Relaxed structures: BaFI

The amount of S in BaFI was varied, by putting it in place of one I atom in cells of 24 and 12 atoms. In each cell the atoms and the lattice relaxed.

S substituting for I in BaFI (P4/nmm), 12.5% S, spin-polarized, relaxed in r2SCAN (VASP):
{"group": "I4mm", "cell": {"a": 9.244, "c": 16.217}, "sites": [["Ba", "2a", 0, 0, 0.0701], ["Ba", "2a", 0, 0, 0.5915], ["Ba", "4b", 0, 0.5, 0.0827], ["Ba", "8c", 0.2433, 0.2433, 0.4118], ["F", "8d", 0, 0.2457, 0.5032], ["F", "8d", 0, 0.2549, 0.9953], ["I", "2a", 0, 0, 0.8259], ["I", "4b", 0, 0.5, 0.3254], ["I", "8c", 0.2412, 0.2412, 0.1754], ["S", "2a", 0, 0, 0.3535]]}

S substituting for I in BaFI (P4/nmm), 12.5% S, spin-polarized, relaxed in PBEsol (GPAW):
{"group": "I4mm", "cell": {"a": 9.127, "c": 15.971}, "sites": [["Ba", "2a", 0, 0, 0.0715], ["Ba", "2a", 0, 0, 0.593], ["Ba", "4b", 0, 0.5, 0.0849], ["Ba", "8c", 0.2428, 0.2428, 0.4098], ["F", "8d", 0, 0.246, 0.5038], ["F", "8d", 0, 0.2553, 0.995], ["I", "2a", 0, 0, 0.8234], ["I", "4b", 0, 0.5, 0.3221], ["I", "8c", 0.2403, 0.2403, 0.1782], ["S", "2a", 0, 0, 0.3508]]}

S substituting for I in BaFI (P4/nmm), 25% S, spin-polarized, relaxed in r2SCAN (VASP):
12
Lattice="-4.5648 4.5648 0 -4.5648 -4.5648 0 4.5648 0 8.2544" pbc="T T T"
Ba -6.847 0 1.288
Ba -2.282 0 1.347
I -4.565 -2.282 2.928
I -4.565 2.282 2.928
I -2.282 0 5.351
S 2.282 0 5.803
Ba 0 -2.282 6.737
Ba 0 2.282 6.737
F -2.282 -2.283 8.229
F -4.565 0 8.229
F 0.001 0 8.229
F -2.282 2.283 8.229

S substituting for I in BaFI (P4/nmm), 25% S, spin-polarized, relaxed in PBEsol (GPAW):
12
Lattice="-4.5055 4.5055 0 -4.5055 -4.5055 0 4.5055 0 8.1267" pbc="T T T"
Ba -6.758 0 1.312
Ba -2.253 0 1.346
I -4.505 -2.253 2.925
I -4.505 2.253 2.925
I -2.253 0 5.208
S 2.253 0 5.667
Ba 0 -2.253 6.603
Ba 0 2.253 6.603
F -2.253 -2.247 8.106
F -4.5 0 8.106
F -0.006 0 8.106
F -2.253 2.247 8.106
